Relaxed structures: ZnTiO3

In ZnTiO3, one Ti atom in 8 was replaced by Sc, Sb or Bi. All runs used one cell of 40 atoms, in which the atoms and the lattice relaxed.

Sc substituting for Ti in ZnTiO3 (R-3), 1 in 8, spin-polarized, relaxed in PBE (Quantum ESPRESSO):
{"group": "R3", "cell": {"a": 10.296, "c": 14.052}, "sites": [["O", "9b", 0.0041, 0.8257, 0.5771], ["O", "9b", 0.0062, 0.3241, 0.5777], ["O", "9b", 0.0128, 0.8534, 0.2453], ["O", "9b", 0.0178, 0.6729, 0.0885], ["O", "9b", 0.0201, 0.1738, 0.0877], ["O", "9b", 0.1568, 0.4809, 0.0879], ["O", "9b", 0.1636, 0.01, 0.7529], ["O", "9b", 0.1669, 0.6922, 0.5825], ["Sc", "3a", 0, 0, 0.8567], ["Ti", "3a", 0, 0, 0.1466], ["Ti", "9b", 0, 0.501, 0.1458], ["Ti", "9b", 0.1663, 0.3341, 0.1873], ["Zn", "3a", 0, 0, 0.3628], ["Zn", "3a", 0, 0, 0.6413], ["Zn", "9b", 0.1659, 0.8303, 0.9715], ["Zn", "9b", 0.1677, 0.3365, 0.6932]]}

Sb substituting for Ti in ZnTiO3 (R-3), 1 in 8, spin-polarized, relaxed in PBE (Quantum ESPRESSO):
{"group": "R3", "cell": {"a": 10.347, "c": 14.086}, "sites": [["O", "9b", 0.0036, 0.8238, 0.576], ["O", "9b", 0.0063, 0.3219, 0.5781], ["O", "9b", 0.0132, 0.8544, 0.2452], ["O", "9b", 0.0193, 0.6743, 0.0878], ["O", "9b", 0.0194, 0.1736, 0.0886], ["O", "9b", 0.1576, 0.4814, 0.0872], ["O", "9b", 0.1632, 0.689, 0.5825], ["O", "9b", 0.1648, 0.0132, 0.7543], ["Sb", "3a", 0, 0, 0.854], ["Ti", "3a", 0, 0, 0.1466], ["Ti", "9b", 0.0025, 0.4989, 0.8539], ["Ti", "9b", 0.0088, 0.5078, 0.1463], ["Zn", "3a", 0, 0, 0.3618], ["Zn", "3a", 0, 0, 0.6332], ["Zn", "9b", 0.1675, 0.832, 0.6961], ["Zn", "9b", 0.1689, 0.3386, 0.9721]]}

Bi substituting for Ti in ZnTiO3 (R-3), 1 in 8, spin-polarized, relaxed in PBE (Quantum ESPRESSO):
{"group": "R3", "cell": {"a": 10.384, "c": 14.142}, "sites": [["Bi", "3a", 0, 0, 0.8637], ["O", "9b", 0.002, 0.8269, 0.5738], ["O", "9b", 0.0051, 0.3224, 0.5751], ["O", "9b", 0.0142, 0.8556, 0.2447], ["O", "9b", 0.0196, 0.6729, 0.0891], ["O", "9b", 0.021, 0.1731, 0.0873], ["O", "9b", 0.1521, 0.6923, 0.5869], ["O", "9b", 0.1583, 0.4814, 0.0852], ["O", "9b", 0.17, 0.015, 0.7522], ["Ti", "3a", 0, 0, 0.146], ["Ti", "9b", 0.0021, 0.5007, 0.8535], ["Ti", "9b", 0.0119, 0.5072, 0.1456], ["Zn", "3a", 0, 0, 0.3605], ["Zn", "3a", 0, 0, 0.6381], ["Zn", "9b", 0.1669, 0.8319, 0.6984], ["Zn", "9b", 0.1698, 0.342, 0.972]]}

Bi substituting for Ti in ZnTiO3 (R-3), 1 in 8, spin-polarized, relaxed in r2SCAN (VASP):
{"group": "R3", "cell": {"a": 10.299, "c": 13.937}, "sites": [["Bi", "3a", 0, 0, 0.8653], ["O", "9b", 0.0028, 0.8277, 0.5751], ["O", "9b", 0.007, 0.3233, 0.576], ["O", "9b", 0.0138, 0.856, 0.2449], ["O", "9b", 0.0199, 0.1737, 0.086], ["O", "9b", 0.0205, 0.6746, 0.0883], ["O", "9b", 0.1495, 0.6903, 0.5861], ["O", "9b", 0.1591, 0.4815, 0.0849], ["O", "9b", 0.1677, 0.0143, 0.7523], ["Ti", "3a", 0, 0, 0.146], ["Ti", "9b", 0.0014, 0.5005, 0.8527], ["Ti", "9b", 0.0107, 0.5065, 0.1463], ["Zn", "3a", 0, 0, 0.3601], ["Zn", "3a", 0, 0, 0.6402], ["Zn", "9b", 0.1654, 0.8321, 0.6974], ["Zn", "9b", 0.1693, 0.3429, 0.9727]]}
